Relaxed structures: MgHfRh4Zn2

The Mg and Zn atoms of MgHfRh4Zn2 were arranged in different patterns on the sites that they share. All patterns used one cell of 16 atoms with 6 of these sites, and the atoms and the lattice relaxed.

MgHfRh4Zn2 (P4/mmm), P4/mmm order with 100% unlike pairs, relaxed in r2SCAN (VASP):
{"group": "P4/mmm", "cell": {"a": 4.343, "c": 6.148}, "sites": [["Hf", "1d", 0.5, 0.5, 0.5], ["Mg", "1a", 0, 0, 0], ["Rh", "4i", 0, 0.5, 0.2466], ["Zn", "1b", 0, 0, 0.5], ["Zn", "1c", 0.5, 0.5, 0]]}

MgHfRh4Zn2 (P4/mmm), P4/mmm order with 100% unlike pairs, relaxed in PBEsol (VASP):
{"group": "P4/mmm", "cell": {"a": 4.324, "c": 6.119}, "sites": [["Hf", "1d", 0.5, 0.5, 0.5], ["Mg", "1a", 0, 0, 0], ["Rh", "4i", 0, 0.5, 0.247], ["Zn", "1b", 0, 0, 0.5], ["Zn", "1c", 0.5, 0.5, 0]]}

MgHfRh4Zn2 (P4/mmm), P4/mmm order with 67% unlike pairs, relaxed in r2SCAN (VASP):
{"group": "P4/mmm", "cell": {"a": 4.3, "c": 6.257}, "sites": [["Hf", "1d", 0.5, 0.5, 0.5], ["Mg", "1c", 0.5, 0.5, 0], ["Rh", "4i", 0, 0.5, 0.2463], ["Zn", "1a", 0, 0, 0], ["Zn", "1b", 0, 0, 0.5]]}

MgHfRh4Zn2 (P4/mmm), P4/mmm order with 67% unlike pairs, relaxed in PBEsol (VASP):
{"group": "P4/mmm", "cell": {"a": 4.278, "c": 6.236}, "sites": [["Hf", "1d", 0.5, 0.5, 0.5], ["Mg", "1c", 0.5, 0.5, 0], ["Rh", "4i", 0, 0.5, 0.2467], ["Zn", "1a", 0, 0, 0], ["Zn", "1b", 0, 0, 0.5]]}

MgHfRh4Zn2 (I4mm), relaxed in PBEsol (VASP):
{"group": "I4mm", "cell": {"a": 6.139, "c": 12.146}, "sites": [["Hf", "4b", 0, 0.5, 0.2499], ["Mg", "2a", 0, 0, 0.0031], ["Mg", "2a", 0, 0, 0.247], ["Rh", "8c", 0.2405, 0.2405, 0.6211], ["Rh", "8c", 0.2493, 0.2493, 0.3788], ["Zn", "2a", 0, 0, 0.4948], ["Zn", "2a", 0, 0, 0.7555], ["Zn", "4b", 0, 0.5, 0.0002]]}

MgHfRh4Zn2 (P4/mmm), P4/mmm order with 33% unlike pairs, relaxed in r2SCAN (VASP):
{"group": "P4/mmm", "cell": {"a": 4.378, "c": 6.057}, "sites": [["Hf", "1d", 0.5, 0.5, 0.5], ["Mg", "1b", 0, 0, 0.5], ["Rh", "4i", 0, 0.5, 0.2383], ["Zn", "1a", 0, 0, 0], ["Zn", "1c", 0.5, 0.5, 0]]}

MgHfRh4Zn2 (P4/mmm), P4/mmm order with 33% unlike pairs, relaxed in PBEsol (VASP):
{"group": "P4/mmm", "cell": {"a": 4.358, "c": 6.026}, "sites": [["Hf", "1d", 0.5, 0.5, 0.5], ["Mg", "1b", 0, 0, 0.5], ["Rh", "4i", 0, 0.5, 0.2376], ["Zn", "1a", 0, 0, 0], ["Zn", "1c", 0.5, 0.5, 0]]}
